Relaxed structures: Hf

Films of Hf with (110) faces were cut to different thicknesses. Each has the bulk's composition, and bare surfaces. The in-plane lattice was held at the bulk's, and all atoms relaxed.

The (110) surface of Hf (Fm-3m), 4.7 Å film, relaxed in PBEsol (GPAW):
3
Lattice="3.1286 0 0 0 4.4245 0 0 0 16.1202" pbc="T T F"
Hf 1.564 2.212 6.62
Hf 0 0 8.06
Hf 1.564 2.212 9.5

The (110) surface of Hf (Fm-3m), 9.4 Å film, relaxed in PBEsol (GPAW):
6
Lattice="3.1286 0 0 0 4.4245 0 0 0 20.8005" pbc="T T F"
Hf 1.564 2.212 6.649
Hf 0 0 8.055
Hf 1.564 2.212 9.617
Hf 0 0 11.184
Hf 1.564 2.212 12.745
Hf 0 0 14.152

The (110) surface of Hf (Fm-3m), 14.0 Å film, relaxed in PBEsol (GPAW):
9
Lattice="3.1286 0 0 0 4.4245 0 0 0 25.4808" pbc="T T F"
Hf 1.564 2.212 6.634
Hf 0 0 8.03
Hf 1.564 2.212 9.614
Hf 0 0 11.193
Hf 1.564 2.212 12.74
Hf 0 0 14.287
Hf 1.564 2.212 15.867
Hf 0 0 17.451
Hf 1.564 2.212 18.847

The (110) surface of Hf (Fm-3m), 18.7 Å film, relaxed in PBEsol (GPAW):
12
Lattice="3.1286 0 0 0 4.4245 0 0 0 30.1611" pbc="T T F"
Hf 1.564 2.212 6.629
Hf 0 0 8.035
Hf 1.564 2.212 9.61
Hf 0 0 11.169
Hf 1.564 2.212 12.736
Hf 0 0 14.29
Hf 1.564 2.212 15.871
Hf 0 0 17.426
Hf 1.564 2.212 18.992
Hf 0 0 20.551
Hf 1.564 2.212 22.126
Hf 0 0 23.532
